Triclinic Ta8MnMo from first principles

This crystal was derived from Ta4Mo (I4/m) by replacing 50% of the Mo by Mn in an ordered pattern.

r2SCAN: meta-GGA DFT (our DFT code), gave the structure
HSE06: hybrid DFT (our DFT code), relaxed for itself
PBEsol: plane-wave DFT (our DFT code), relaxed for itself

Computing times, on virtual CPUs of a shared AMD EPYC server
Method | k-points | One run
r2SCAN (our DFT code) | 6×6×5 | 1.9 min on 1 CPU
PBEsol (our DFT code) | 6×6×5 | 1.7 min on 1 CPU
v2-sregTM (VASP) | 6×6×5 | not given
LAK (VASP) | 6×6×5 | not given
HSE06 (our DFT code) | 6×6×5 | 79 s on 6 CPUs
One run is the wall time to compute the 10-atom cell from scratch, at fixed geometry with those k-points, plus any analysis of its bands, orbitals and charges, which differs between methods.

The properties listed below are for a state with no moment on Mn. The formation energy's elemental references include antiferromagnetic fcc Mn. HSE06 tends to make a metal's bands too wide and its moments too large, so a GGA is often nearer to measurement. The density of states is a broadened average over interpolated bands, and can be 20% or more from the value at the Fermi level itself.

The crystal is triclinic (P-1). Its primitive cell in JSON:
{"lattice_angstrom": [[-3.6647, 3.6681, 1.5891], [3.6609, 3.6644, 1.5889], [0.0002, -0.0037, -6.3475]], "species": ["Mn", "Mo", "Ta", "Ta", "Ta", "Ta", "Ta", "Ta", "Ta", "Ta"], "fractional": [[0.0, 0.0, 0.0], [0.0, 0.0, 0.5], [0.8043, 0.6204, 0.1035], [0.8022, 0.6207, 0.6085], [0.1957, 0.3796, 0.8965], [0.1978, 0.3793, 0.3915], [0.3804, 0.8038, 0.2927], [0.3787, 0.8025, 0.7985], [0.6196, 0.1962, 0.7073], [0.6213, 0.1975, 0.2015]]}

Method | Formation energy (eV/atom) | Volume per atom (Å³) | Bulk modulus (GPa) | Density of states within 0.4 eV of E_F (states/eV per atom)
r2SCAN | −0.040 | 17.04 | n/a | 0.86
HSE06 | 0.046 | 17.12 | 215 | 0.68
PBEsol | −0.069 | 16.67 | 220 | 0.92

It has no band gap in r2SCAN, and the states at the Fermi level are mainly Ta d. It has none in HSE06 either.

At 0 K, r2SCAN finds no imaginary vibration at the zone centre. Its r2SCAN energy of mixing from Ta4Mo and Ta4Mn in the I4/m structure is +8 meV/atom.